Relaxed structures: GeSi2

One point defect at a time was put into strained GeSi2: Si vacancy (next to 2 Ge and 2 Si); Ge-on-Si antisite (next to 2 Ge and 2 Si); Ge vacancy. The perfect cell has 36 atoms. Its lattice was held, and the atoms relaxed.

GeSi2 (C2/m), under -3% of biaxial strain in the (001) plane ({311} on the underlying cubic axes), relaxed in PBEsol (GPAW):
{"group": "C2/m", "cell": {"a": 12.537, "b": 3.791, "c": 5.599, "beta": 114.65}, "sites": [["Ge", "4i", 0.0872, 0, 0.4589], ["Si", "4i", 0.0826, 0.5, 0.2008], ["Si", "4i", 0.249, 0.5, 0.1205]]}

A neutral Si vacancy (next to 2 Ge and 2 Si) in GeSi2 (C2/m), under -3% of biaxial strain in the (001) plane ({311} on the underlying cubic axes), 36-atom cell, relaxed in PBEsol (GPAW):
35
Lattice="-5.4398 4.2954 5.0651 2.1481 6.59 -5.0651 -4.4118 -1.3341 -10.2054" pbc="T T T"
Ge -2.549 5.17 -12.807
Si -3.918 4.756 -10.645
Si -2.307 3.318 -9.591
Si -3.373 6.845 -9.591
Si -6.17 4.075 -9.365
Si -5.53 0.31 -9.183
Si -7.723 7.563 -9.183
Ge -5.503 2.307 -7.879
Ge -6.594 5.916 -7.879
Ge -0.002 5.94 -7.849
Ge -3.216 2.938 -7.403
Ge -4.341 6.657 -7.403
Si -2.16 1.264 -6.098
Si -3.289 4.946 -6.123
Si -4.39 8.636 -6.098
Si -6.593 1.951 -5.744
Si -7.699 5.608 -5.744
Si -1.087 5.612 -5.715
Si -6.671 3.923 -4.489
Si -0.049 3.936 -4.459
Si -1.152 7.582 -4.459
Si -3.311 0.939 -4.104
Si -4.464 4.591 -4.093
Si -5.528 8.269 -4.104
Ge -3.313 2.962 -2.79
Ge -4.409 6.584 -2.79
Ge -7.78 3.588 -2.342
Ge -1.108 3.93 -2.278
Ge -2.037 7 -2.278
Si -0.041 2.066 -1.041
Si -2.181 9.143 -1.041
Si -4.341 2.69 -0.637
Si -5.415 6.24 -0.637
Si -4.058 4.713 0.515
Ge -5.267 4.348 2.649

A neutral Ge-on-Si antisite (next to 2 Ge and 2 Si) in GeSi2 (C2/m), under -3% of biaxial strain in the (001) plane ({311} on the underlying cubic axes), 36-atom cell, relaxed in PBEsol (GPAW):
36
Lattice="-5.4398 4.2954 5.0651 2.1481 6.59 -5.0651 -4.4118 -1.3341 -10.2054" pbc="T T T"
Ge -2.288 5.248 -12.941
Si -3.301 4.942 -10.8
Si -2.229 3.287 -9.566
Si -3.326 6.914 -9.566
Si -5.509 0.316 -9.187
Si -7.702 7.57 -9.187
Si -6.627 3.936 -9.149
Ge -5.542 2.278 -7.859
Ge -6.643 5.918 -7.859
Ge -0.096 5.912 -7.833
Ge -3.27 2.973 -7.436
Ge -4.366 6.598 -7.436
Si -2.205 1.314 -6.122
Si -3.303 4.941 -6.12
Si -4.399 8.57 -6.122
Si -6.581 1.966 -5.73
Si -7.68 5.602 -5.73
Si -1.131 5.599 -5.7
Si -6.571 3.953 -4.509
Si -0.022 3.95 -4.478
Si -1.122 7.585 -4.478
Si -3.302 0.982 -4.086
Si -4.398 4.61 -4.088
Si -5.497 8.238 -4.086
Ge -3.34 2.95 -2.773
Ge -4.438 6.579 -2.773
Ge -7.605 3.641 -2.376
Ge -1.063 3.609 -2.356
Ge -2.177 7.292 -2.356
Si 0.001 1.977 -1.018
Ge -1.102 5.607 -1.015
Si -2.196 9.24 -1.018
Si -4.373 2.641 -0.639
Si -5.469 6.264 -0.639
Si -4.379 4.616 0.602
Ge -5.413 4.303 2.734

A neutral Ge vacancy in GeSi2 (C2/m), under -3% of biaxial strain in the (001) plane ({311} on the underlying cubic axes), 36-atom cell, relaxed in PBEsol (GPAW):
35
Lattice="-5.4398 4.2954 5.0651 2.1481 6.59 -5.0651 -4.4118 -1.3341 -10.2054" pbc="T T T"
Ge -1.808 5.394 -13.121
Si -3.096 5.004 -10.897
Si -2.211 3.271 -9.562
Si -3.32 6.937 -9.562
Si -5.494 0.281 -9.209
Si -6.424 3.998 -9.19
Si -7.71 7.607 -9.209
Ge -5.496 2.255 -7.864
Ge -6.618 5.963 -7.864
Ge -0.152 5.894 -7.77
Ge -3.178 2.768 -7.377
Ge -4.404 6.82 -7.377
Si -2.057 0.85 -6.103
Si -3.479 4.888 -6.075
Si -4.533 9.038 -6.103
Si -6.624 1.962 -5.743
Si -7.719 5.582 -5.743
Si -1.264 5.558 -5.659
Si -0.059 3.96 -4.476
Si -1.147 7.556 -4.476
Si -7.002 3.823 -4.35
Si -3.271 0.97 -4.083
Si -5.477 8.265 -4.083
Si -4.711 4.516 -4.025
Ge -3.384 2.975 -2.785
Ge -4.46 6.534 -2.785
Ge -1.106 3.677 -2.363
Ge -2.175 7.212 -2.363
Si -0.053 2.011 -1.063
Si -0.919 5.662 -1.078
Si -2.221 9.182 -1.063
Si -4.386 2.679 -0.615
Si -5.458 6.225 -0.615
Si -4.223 4.663 0.613
Ge -5.414 4.303 2.716
